Relaxed structures: La4Sb3

In La4Sb3, every Sb atom was replaced by As, Pb or Bi. Each began in the structure of La4Sb3, and the atoms and the lattice relaxed within its symmetry.

La4As3 (I-43d), relaxed in PBEsol (VASP):
{"group": "I-43d", "cell": {"a": 9.085}, "sites": [["As", "12a", 0, 0.25, 0.375], ["La", "16c", 0.0686, 0.0686, 0.0686]]}

La4Bi3 (I-43d), relaxed in PBEsol (VASP):
{"group": "I-43d", "cell": {"a": 9.729}, "sites": [["Bi", "12a", 0, 0.25, 0.375], ["La", "16c", 0.072, 0.072, 0.072]]}

La4Bi3 (I-43d), relaxed in r2SCAN (VASP):
{"group": "I-43d", "cell": {"a": 9.876}, "sites": [["Bi", "12a", 0, 0.25, 0.375], ["La", "16c", 0.071, 0.071, 0.071]]}

La4As3 (I-43d), held on the lattice of La4Sb3, relaxed in PBEsol (VASP):
{"group": "I-43d", "cell": {"a": 9.568}, "sites": [["As", "12a", 0, 0.25, 0.375], ["La", "16c", 0.0622, 0.0622, 0.0622]]}
